Relaxed structures: Hf2CN

Biaxial strain was applied to Hf2CN in the (0001) plane. Positive strain is tensile. Indices refer to the conventional cell of the ordered crystal (R-3m). On the cubic axes of the simpler crystal in which C and N aren't told apart, (0001) is of the type {111}. The atoms and the rest of the lattice relaxed, so that the only stress is the imposed one.

Hf2CN (R-3m), -1% biaxial strain in the (0001) plane, relaxed in PBEsol (VASP):
{"group": "R-3m", "cell": {"a": 3.19, "c": 31.688}, "sites": [["C", "6c", 0, 0, 0.3763], ["Hf", "3a", 0, 0, 0], ["Hf", "3b", 0, 0, 0.5], ["Hf", "6c", 0, 0, 0.2503], ["N", "6c", 0, 0, 0.1264]]}

Hf2CN (R-3m), -0.5% biaxial strain in the (0001) plane, relaxed in PBEsol (VASP):
{"group": "R-3m", "cell": {"a": 3.206, "c": 31.589}, "sites": [["C", "6c", 0, 0, 0.3763], ["Hf", "3a", 0, 0, 0], ["Hf", "3b", 0, 0, 0.5], ["Hf", "6c", 0, 0, 0.2503], ["N", "6c", 0, 0, 0.1265]]}

Hf2CN (R-3m), +0.5% biaxial strain in the (0001) plane, relaxed in PBEsol (VASP):
{"group": "R-3m", "cell": {"a": 3.238, "c": 31.396}, "sites": [["C", "6c", 0, 0, 0.3764], ["Hf", "3a", 0, 0, 0], ["Hf", "3b", 0, 0, 0.5], ["Hf", "6c", 0, 0, 0.2503], ["N", "6c", 0, 0, 0.1266]]}

Hf2CN (R-3m), +1% biaxial strain in the (0001) plane, relaxed in PBEsol (VASP):
{"group": "R-3m", "cell": {"a": 3.254, "c": 31.301}, "sites": [["C", "6c", 0, 0, 0.3764], ["Hf", "3a", 0, 0, 0], ["Hf", "3b", 0, 0, 0.5], ["Hf", "6c", 0, 0, 0.2503], ["N", "6c", 0, 0, 0.1267]]}

Hf2CN (R-3m), +1% biaxial strain in the (0001) plane, other dimensions held, relaxed in PBEsol (VASP):
{"group": "R-3m", "cell": {"a": 3.254, "c": 31.492}, "sites": [["C", "6c", 0, 0, 0.3764], ["Hf", "3a", 0, 0, 0], ["Hf", "3b", 0, 0, 0.5], ["Hf", "6c", 0, 0, 0.2504], ["N", "6c", 0, 0, 0.1267]]}
